Relaxed structures: LiC

Biaxial strain was applied to LiC in the (001) plane. Positive strain is tensile. The atoms and the rest of the lattice relaxed, so that the only stress is the imposed one.

LiC (Immm), relaxed in PBE+D3 (GPAW):
{"group": "Immm", "cell": {"a": 3.588, "b": 4.82, "c": 5.317}, "sites": [["C", "4g", 0, 0.1305, 0], ["Li", "4j", 0, 0.5, 0.2385]]}

LiC (Immm), -2.4% biaxial strain in the (001) plane, relaxed in PBEsol (VASP):
{"group": "Immm", "cell": {"a": 3.487, "b": 4.692, "c": 5.356}, "sites": [["C", "4g", 0, 0.1338, 0], ["Li", "4j", 0, 0.5, 0.239]]}

LiC (Immm), -2.4% biaxial strain in the (001) plane, relaxed in PBE+D3 (GPAW):
{"group": "Immm", "cell": {"a": 3.502, "b": 4.705, "c": 5.373}, "sites": [["C", "4g", 0, 0.1333, 0], ["Li", "4j", 0, 0.5, 0.2388]]}

LiC (Immm), -1.2% biaxial strain in the (001) plane, relaxed in PBEsol (VASP):
{"group": "Immm", "cell": {"a": 3.53, "b": 4.75, "c": 5.33}, "sites": [["C", "4g", 0, 0.1323, 0], ["Li", "4j", 0, 0.5, 0.2388]]}

LiC (Immm), -1.2% biaxial strain in the (001) plane, relaxed in PBE+D3 (GPAW):
{"group": "Immm", "cell": {"a": 3.545, "b": 4.762, "c": 5.344}, "sites": [["C", "4g", 0, 0.1319, 0], ["Li", "4j", 0, 0.5, 0.2386]]}

LiC (Immm), +1.2% biaxial strain in the (001) plane, relaxed in PBEsol (VASP):
{"group": "Immm", "cell": {"a": 3.616, "b": 4.865, "c": 5.285}, "sites": [["C", "4g", 0, 0.1295, 0], ["Li", "4j", 0, 0.5, 0.2386]]}

LiC (Immm), +1.2% biaxial strain in the (001) plane, relaxed in PBE+D3 (GPAW):
{"group": "Immm", "cell": {"a": 3.631, "b": 4.878, "c": 5.292}, "sites": [["C", "4g", 0, 0.1291, 0], ["Li", "4j", 0, 0.5, 0.2385]]}

LiC (Immm), +2.4% biaxial strain in the (001) plane, relaxed in PBEsol (VASP):
{"group": "Immm", "cell": {"a": 3.659, "b": 4.923, "c": 5.266}, "sites": [["C", "4g", 0, 0.1281, 0], ["Li", "4j", 0, 0.5, 0.2387]]}

LiC (Immm), +2.4% biaxial strain in the (001) plane, relaxed in PBE+D3 (GPAW):
{"group": "Immm", "cell": {"a": 3.674, "b": 4.936, "c": 5.269}, "sites": [["C", "4g", 0, 0.1277, 0], ["Li", "4j", 0, 0.5, 0.2385]]}

LiC (Immm), +2.4% biaxial strain in the (001) plane, other dimensions held, relaxed in PBEsol (VASP):
{"group": "Immm", "cell": {"a": 3.659, "b": 4.923, "c": 5.307}, "sites": [["C", "4g", 0, 0.1281, 0], ["Li", "4j", 0, 0.5, 0.2384]]}

LiC (Immm), +2.4% biaxial strain in the (001) plane, other dimensions held, relaxed in PBE+D3 (GPAW):
{"group": "Immm", "cell": {"a": 3.674, "b": 4.936, "c": 5.315}, "sites": [["C", "4g", 0, 0.1277, 0], ["Li", "4j", 0, 0.5, 0.2383]]}
